Relaxed structures: Cu2ZnSnS4

In Cu2ZnSnS4, every Zn atom was replaced by Cd or Hg. Each began in the structure of Cu2ZnSnS4, and the atoms and the lattice relaxed within its symmetry.

Cu2CdSnS4 (I-42m), held on the lattice of Cu2ZnSnS4, relaxed in PBE (VASP):
{"group": "I-42m", "cell": {"a": 5.464, "c": 10.962}, "sites": [["Cd", "2a", 0, 0, 0], ["Cu", "4d", 0, 0.5, 0.25], ["S", "8i", 0.2432, 0.2432, 0.3593], ["Sn", "2b", 0, 0, 0.5]]}
